Crystal record: Nb2Ru5Ir (Amm2)

This crystal was modelled from V2Ru5Ir (Amm2) by replacing V by Nb.

How was it computed?
r2SCAN: meta-GGA DFT (our DFT code), gave the structure
HSE06: hybrid DFT (our DFT code), relaxed for itself
PBEsol: plane-wave DFT (our DFT code), relaxed for itself
PET-MAD-S 1.6: machine-learned potential, relaxed for itself

Computing times, on virtual CPUs of a shared AMD EPYC server
Method | k-points | One run
r2SCAN (our DFT code) | 10×9×9 | 2.5 min on 1 CPU
r2SCAN (VASP) | 10×9×9 | not given
PBEsol (our DFT code) | 10×9×9 | 74 s on 1 CPU
r2SCAN+D3(BJ)-ATM (our DFT code) | 10×9×9 | 1.7 min on 1 CPU
HSEsol (our DFT code) | 8×7×7 | 61 s on 8 CPUs
HSE06 (our DFT code) | 8×7×7 | 69 s on 8 CPUs
PET-MAD-S 1.6 | n/a | under 1 s on 1 CPU
One run is the wall time to compute the 8-atom cell from scratch, at fixed geometry with those k-points, plus any analysis of its bands, orbitals and charges, which differs between methods.

HSE06 tends to make a metal's bands too wide and its moments too large, so a GGA is often nearer to measurement. The density of states is a broadened average over interpolated bands, and can be 20% or more from the value at the Fermi level itself.

Where are the atoms?
The crystal is orthorhombic (Amm2). Its primitive cell in fractional coordinates:
a, b, c = 4.379, 5.551, 5.551 Å; α, β, γ = 59.78°, 90°, 90°
Nb 0 0.003 0.003
Nb 0.5 0.6647 0.6647
Ru 0 0.5005 0.5005
Ru 0 0.0024 0.5066
Ru 0 0.5066 0.0024
Ru 0.5 0.1636 0.666
Ru 0.5 0.666 0.1636
Ir 0.5 0.1703 0.1703

What is known of its stability?
At 0 K, PBEsol finds an imaginary vibration in a supercell of 96 atoms, which may only come from too few k-points.

What does the calculation predict?
Property | r2SCAN | HSE06 | PBEsol | PET-MAD-S 1.6
Formation energy (eV/atom) | −0.243 | −0.310 | −0.214 | −0.306
Volume per atom (Å³) | 14.58 | 14.33 | 14.35 | 14.57
Bulk modulus (GPa) | n/a | n/a | 302 | 231
Density of states at E_F (states/eV per atom) | 1.23 | 0.83 | 1.29 | n/a
Shear modulus (GPa) | n/a | n/a | 128 | 89
Debye temperature from elasticity (K) | n/a | n/a | 434 | 364
Highest phonon at Γ (cm⁻¹) | n/a | n/a | 222 | 242

It has no band gap in r2SCAN, and the states at the Fermi level are mainly Ru d. It has none in HSEsol or HSE06 either.